Relaxed structures: PtAgCuAl

A uniaxial stress strained PtAgCuAl along [010]. Positive strain is tensile. Indices refer to the conventional cell of the ordered crystal (Pmmm). On the tetragonal axes of the simpler crystal in which Al and Cu aren't told apart, [010] is of the type <100>. The atoms and the rest of the lattice relaxed, so that the only stress is the imposed one.

PtAgCuAl (Pmmm), unstable to distortion according to a learned potential, relaxed in r2SCAN (VASP):
{"group": "Pmmm", "cell": {"a": 3.566, "b": 3.887, "c": 4.156}, "sites": [["Ag", "1d", 0.5, 0, 0.5], ["Al", "1a", 0, 0, 0], ["Cu", "1g", 0, 0.5, 0.5], ["Pt", "1f", 0.5, 0.5, 0]]}

PtAgCuAl (Pmmm), unstable to distortion according to a learned potential, relaxed in optB88-vdW (CP2K):
{"group": "Pmmm", "cell": {"a": 3.634, "b": 3.912, "c": 4.235}, "sites": [["Ag", "1d", 0.5, 0, 0.5], ["Al", "1a", 0, 0, 0], ["Cu", "1g", 0, 0.5, 0.5], ["Pt", "1f", 0.5, 0.5, 0]]}

PtAgCuAl (Pmmm), -1% uniaxial strain along [010], relaxed in r2SCAN (VASP):
{"group": "Pmmm", "cell": {"a": 3.605, "b": 3.849, "c": 4.152}, "sites": [["Ag", "1d", 0.5, 0, 0.5], ["Al", "1a", 0, 0, 0], ["Cu", "1g", 0, 0.5, 0.5], ["Pt", "1f", 0.5, 0.5, 0]]}

PtAgCuAl (Pmmm), -1% uniaxial strain along [010], relaxed in PBEsol (VASP):
{"group": "Pmmm", "cell": {"a": 3.635, "b": 3.813, "c": 4.09}, "sites": [["Ag", "1d", 0.5, 0, 0.5], ["Al", "1a", 0, 0, 0], ["Cu", "1g", 0, 0.5, 0.5], ["Pt", "1f", 0.5, 0.5, 0]]}

PtAgCuAl (Pmmm), -1% uniaxial strain along [010], relaxed in optB88-vdW (CP2K):
{"group": "Pmmm", "cell": {"a": 3.667, "b": 3.873, "c": 4.237}, "sites": [["Ag", "1d", 0.5, 0, 0.5], ["Al", "1a", 0, 0, 0], ["Cu", "1g", 0, 0.5, 0.5], ["Pt", "1f", 0.5, 0.5, 0]]}

PtAgCuAl (Pmmm), -0.5% uniaxial strain along [010], relaxed in r2SCAN (VASP):
{"group": "Pmmm", "cell": {"a": 3.585, "b": 3.868, "c": 4.154}, "sites": [["Ag", "1d", 0.5, 0, 0.5], ["Al", "1a", 0, 0, 0], ["Cu", "1g", 0, 0.5, 0.5], ["Pt", "1f", 0.5, 0.5, 0]]}

PtAgCuAl (Pmmm), -0.5% uniaxial strain along [010], relaxed in PBEsol (VASP):
{"group": "Pmmm", "cell": {"a": 3.618, "b": 3.832, "c": 4.09}, "sites": [["Ag", "1d", 0.5, 0, 0.5], ["Al", "1a", 0, 0, 0], ["Cu", "1g", 0, 0.5, 0.5], ["Pt", "1f", 0.5, 0.5, 0]]}

PtAgCuAl (Pmmm), -0.5% uniaxial strain along [010], relaxed in optB88-vdW (CP2K):
{"group": "Pmmm", "cell": {"a": 3.651, "b": 3.892, "c": 4.235}, "sites": [["Ag", "1d", 0.5, 0, 0.5], ["Al", "1a", 0, 0, 0], ["Cu", "1g", 0, 0.5, 0.5], ["Pt", "1f", 0.5, 0.5, 0]]}

PtAgCuAl (Pmmm), +0.5% uniaxial strain along [010], relaxed in r2SCAN (VASP):
{"group": "Pmmm", "cell": {"a": 3.546, "b": 3.907, "c": 4.16}, "sites": [["Ag", "1d", 0.5, 0, 0.5], ["Al", "1a", 0, 0, 0], ["Cu", "1g", 0, 0.5, 0.5], ["Pt", "1f", 0.5, 0.5, 0]]}

PtAgCuAl (Pmmm), +0.5% uniaxial strain along [010], relaxed in PBEsol (VASP):
{"group": "Pmmm", "cell": {"a": 3.584, "b": 3.87, "c": 4.09}, "sites": [["Ag", "1d", 0.5, 0, 0.5], ["Al", "1a", 0, 0, 0], ["Cu", "1g", 0, 0.5, 0.5], ["Pt", "1f", 0.5, 0.5, 0]]}

PtAgCuAl (Pmmm), +0.5% uniaxial strain along [010], relaxed in optB88-vdW (CP2K):
{"group": "Pmmm", "cell": {"a": 3.616, "b": 3.931, "c": 4.236}, "sites": [["Ag", "1d", 0.5, 0, 0.5], ["Al", "1a", 0, 0, 0], ["Cu", "1g", 0, 0.5, 0.5], ["Pt", "1f", 0.5, 0.5, 0]]}

PtAgCuAl (Pmmm), +1% uniaxial strain along [010], relaxed in r2SCAN (VASP):
{"group": "Pmmm", "cell": {"a": 3.529, "b": 3.926, "c": 4.16}, "sites": [["Ag", "1d", 0.5, 0, 0.5], ["Al", "1a", 0, 0, 0], ["Cu", "1g", 0, 0.5, 0.5], ["Pt", "1f", 0.5, 0.5, 0]]}

PtAgCuAl (Pmmm), +1% uniaxial strain along [010], relaxed in PBEsol (VASP):
{"group": "Pmmm", "cell": {"a": 3.568, "b": 3.89, "c": 4.091}, "sites": [["Ag", "1d", 0.5, 0, 0.5], ["Al", "1a", 0, 0, 0], ["Cu", "1g", 0, 0.5, 0.5], ["Pt", "1f", 0.5, 0.5, 0]]}

PtAgCuAl (Pmmm), +1% uniaxial strain along [010], relaxed in optB88-vdW (CP2K):
{"group": "Pmmm", "cell": {"a": 3.598, "b": 3.951, "c": 4.238}, "sites": [["Ag", "1d", 0.5, 0, 0.5], ["Al", "1a", 0, 0, 0], ["Cu", "1g", 0, 0.5, 0.5], ["Pt", "1f", 0.5, 0.5, 0]]}

PtAgCuAl (Pmmm), +1% uniaxial strain along [010], other dimensions held, relaxed in r2SCAN (VASP):
{"group": "Pmmm", "cell": {"a": 3.566, "b": 3.926, "c": 4.156}, "sites": [["Ag", "1d", 0.5, 0, 0.5], ["Al", "1a", 0, 0, 0], ["Cu", "1g", 0, 0.5, 0.5], ["Pt", "1f", 0.5, 0.5, 0]]}

PtAgCuAl (Pmmm), +1% uniaxial strain along [010], other dimensions held, relaxed in PBEsol (VASP):
{"group": "Pmmm", "cell": {"a": 3.601, "b": 3.89, "c": 4.09}, "sites": [["Ag", "1d", 0.5, 0, 0.5], ["Al", "1a", 0, 0, 0], ["Cu", "1g", 0, 0.5, 0.5], ["Pt", "1f", 0.5, 0.5, 0]]}

PtAgCuAl (Pmmm), +1% uniaxial strain along [010], other dimensions held, relaxed in optB88-vdW (CP2K):
{"group": "Pmmm", "cell": {"a": 3.634, "b": 3.951, "c": 4.235}, "sites": [["Ag", "1d", 0.5, 0, 0.5], ["Al", "1a", 0, 0, 0], ["Cu", "1g", 0, 0.5, 0.5], ["Pt", "1f", 0.5, 0.5, 0]]}
